Relaxed structures: Ca2IrRhN2

In Ca2IrRhN2, a fraction x of the Ir atoms was replaced by Ru. Every composition used one cell of 12 atoms with 2 of these sites, and the atoms and the lattice relaxed.

Ca2IrRhN2 (Pmmm), relaxed in r2SCAN (our DFT code):
{"group": "Pmmm", "cell": {"a": 3.721, "b": 3.747, "c": 6.978}, "sites": [["Ca", "2q", 0, 0, 0.2493], ["Ir", "1h", 0.5, 0.5, 0.5], ["N", "1b", 0.5, 0, 0], ["N", "1g", 0, 0.5, 0.5], ["Rh", "1f", 0.5, 0.5, 0]]}

Ca2IrRhN2 (Pmmm), relaxed in PBEsol (our DFT code):
{"group": "Pmmm", "cell": {"a": 3.722, "b": 3.74, "c": 6.748}, "sites": [["Ca", "2q", 0, 0, 0.2492], ["Ir", "1h", 0.5, 0.5, 0.5], ["N", "1b", 0.5, 0, 0], ["N", "1g", 0, 0.5, 0.5], ["Rh", "1f", 0.5, 0.5, 0]]}

Ca2IrRhN2 (Pmmm), relaxed in TM (VASP):
{"group": "Pmmm", "cell": {"a": 3.755, "b": 3.778, "c": 6.704}, "sites": [["Ca", "2q", 0, 0, 0.2494], ["Ir", "1h", 0.5, 0.5, 0.5], ["N", "1b", 0.5, 0, 0], ["N", "1g", 0, 0.5, 0.5], ["Rh", "1f", 0.5, 0.5, 0]]}

Ca2IrRhN2 (Pmmm), relaxed in r2SCAN+SOC (our DFT code):
{"group": "Pmmm", "cell": {"a": 3.722, "b": 3.751, "c": 6.956}, "sites": [["Ca", "2q", 0, 0, 0.2489], ["Ir", "1h", 0.5, 0.5, 0.5], ["N", "1b", 0.5, 0, 0], ["N", "1g", 0, 0.5, 0.5], ["Rh", "1f", 0.5, 0.5, 0]]}

Ca2IrRhN2 (Pmmm), relaxed in HSE03+SOC (our DFT code):
{"group": "Pmmm", "cell": {"a": 3.697, "b": 3.716, "c": 7.184}, "sites": [["Ca", "2q", 0, 0, 0.2475], ["Ir", "1h", 0.5, 0.5, 0.5], ["N", "1b", 0.5, 0, 0], ["N", "1g", 0, 0.5, 0.5], ["Rh", "1f", 0.5, 0.5, 0]]}

Ca2IrRhN2 (Pmmm), relaxed in HSE06 (our DFT code):
{"group": "Pmmm", "cell": {"a": 3.696, "b": 3.709, "c": 7.194}, "sites": [["Ca", "2q", 0, 0, 0.2486], ["Ir", "1h", 0.5, 0.5, 0.5], ["N", "1b", 0.5, 0, 0], ["N", "1g", 0, 0.5, 0.5], ["Rh", "1f", 0.5, 0.5, 0]]}

Ca4RuIrRh2N4 (Fmmm), relaxed in PBEsol (our DFT code):
{"group": "Fmmm", "cell": {"a": 7.483, "b": 7.493, "c": 13.195}, "sites": [["Ca", "16j", 0.25, 0.25, 0.1249], ["Ir", "4a", 0, 0, 0], ["N", "8d", 0.25, 0, 0.25], ["N", "8h", 0, 0.2476, 0.5], ["Rh", "8i", 0, 0, 0.2534], ["Ru", "4b", 0, 0, 0.5]]}

Ca4RuIrRh2N4 (Fmmm), relaxed in r2SCAN+SOC (our DFT code):
{"group": "Fmmm", "cell": {"a": 7.508, "b": 7.526, "c": 13.456}, "sites": [["Ca", "16j", 0.25, 0.25, 0.1249], ["Ir", "4b", 0, 0, 0.5], ["N", "8c", 0, 0.25, 0.25], ["N", "8g", 0.2482, 0, 0], ["Rh", "8i", 0, 0, 0.245], ["Ru", "4a", 0, 0, 0]]}

Ca4RuIrRh2N4 (Fmmm), relaxed in HSE03+SOC (our DFT code):
{"group": "Fmmm", "cell": {"a": 7.469, "b": 7.473, "c": 13.723}, "sites": [["Ca", "16j", 0.25, 0.25, 0.125], ["Ir", "4b", 0, 0, 0.5], ["N", "8c", 0, 0.25, 0.25], ["N", "8g", 0.2468, 0, 0], ["Rh", "8i", 0, 0, 0.2456], ["Ru", "4a", 0, 0, 0]]}

Ca4RuIrRh2N4 (Fmmm), relaxed in HSE06 (our DFT code):
{"group": "Fmmm", "cell": {"a": 7.479, "b": 7.484, "c": 13.559}, "sites": [["Ca", "16j", 0.25, 0.25, 0.1245], ["Ir", "4a", 0, 0, 0], ["N", "8d", 0.25, 0, 0.25], ["N", "8h", 0, 0.2453, 0.5], ["Rh", "8i", 0, 0, 0.2538], ["Ru", "4b", 0, 0, 0.5]]}

Ca2RuRhN2 (Pmmm), relaxed in r2SCAN (our DFT code):
{"group": "Pmmm", "cell": {"a": 3.745, "b": 3.766, "c": 6.719}, "sites": [["Ca", "2q", 0, 0, 0.249], ["N", "1d", 0.5, 0, 0.5], ["N", "1e", 0, 0.5, 0], ["Rh", "1f", 0.5, 0.5, 0], ["Ru", "1h", 0.5, 0.5, 0.5]]}

Ca2RuRhN2 (Pmmm), relaxed in PBEsol (our DFT code):
{"group": "Pmmm", "cell": {"a": 3.726, "b": 3.755, "c": 6.602}, "sites": [["Ca", "2q", 0, 0, 0.2491], ["N", "1d", 0.5, 0, 0.5], ["N", "1e", 0, 0.5, 0], ["Rh", "1f", 0.5, 0.5, 0], ["Ru", "1h", 0.5, 0.5, 0.5]]}

Ca2RuRhN2 (Pmmm), relaxed in r2SCAN+SOC (our DFT code):
{"group": "Pmmm", "cell": {"a": 3.745, "b": 3.767, "c": 6.72}, "sites": [["Ca", "2q", 0, 0, 0.249], ["N", "1d", 0.5, 0, 0.5], ["N", "1e", 0, 0.5, 0], ["Rh", "1f", 0.5, 0.5, 0], ["Ru", "1h", 0.5, 0.5, 0.5]]}

Ca2RuRhN2 (Pmmm), relaxed in HSE06 (our DFT code):
{"group": "Pmmm", "cell": {"a": 3.727, "b": 3.743, "c": 6.779}, "sites": [["Ca", "2q", 0, 0, 0.2494], ["N", "1d", 0.5, 0, 0.5], ["N", "1e", 0, 0.5, 0], ["Rh", "1f", 0.5, 0.5, 0], ["Ru", "1h", 0.5, 0.5, 0.5]]}
